Relaxed structures: CoPtF6

In CoPtF6, every Co atom was replaced by Cr, Fe or Cd. Each began in the structure of CoPtF6, and the atoms and the lattice relaxed within its symmetry.

CoPtF6 (P-31c), spin-polarized, relaxed in PBEsol:
{"group": "P-31c", "cell": {"a": 4.876, "c": 9.119}, "sites": [["Co", "2c", "1/3", "2/3", 0.25], ["F", "12i", 0.0066, 0.335, 0.1236], ["Pt", "2b", 0, 0, 0]]}

CrPtF6 (P-31c), spin-polarized, unstable to distortion according to a learned potential, relaxed in PBEsol:
{"group": "P-31c", "cell": {"a": 4.93, "c": 9.19}, "sites": [["Cr", "2c", "1/3", "2/3", 0.25], ["F", "12i", 0.0215, 0.352, 0.1295], ["Pt", "2b", 0, 0, 0]]}

FePtF6 (P-31c), spin-polarized, relaxed in PBEsol:
{"group": "P-31c", "cell": {"a": 4.948, "c": 9.296}, "sites": [["F", "12i", 0.0202, 0.3391, 0.1263], ["Fe", "2c", "1/3", "2/3", 0.25], ["Pt", "2b", 0, 0, 0]]}

CdPtF6 (P-31c), relaxed in PBEsol:
{"group": "P-31c", "cell": {"a": 5.116, "c": 9.785}, "sites": [["Cd", "2c", "1/3", "2/3", 0.25], ["F", "12i", 0.0092, 0.3122, 0.6164], ["Pt", "2b", 0, 0, 0]]}

CrPtF6 (P-31c), held on the lattice of CoPtF6, spin-polarized, relaxed in r2SCAN:
{"group": "P-31c", "cell": {"a": 4.885, "c": 9.177}, "sites": [["Cr", "2c", "1/3", "2/3", 0.25], ["F", "12i", 0.0147, 0.3506, 0.1295], ["Pt", "2b", 0, 0, 0]]}

CrPtF6 (P-31c), held on the lattice of CoPtF6, spin-polarized, relaxed in PBEsol:
{"group": "P-31c", "cell": {"a": 4.876, "c": 9.119}, "sites": [["Cr", "2c", "1/3", "2/3", 0.25], ["F", "12i", 0.0156, 0.3521, 0.1296], ["Pt", "2b", 0, 0, 0]]}
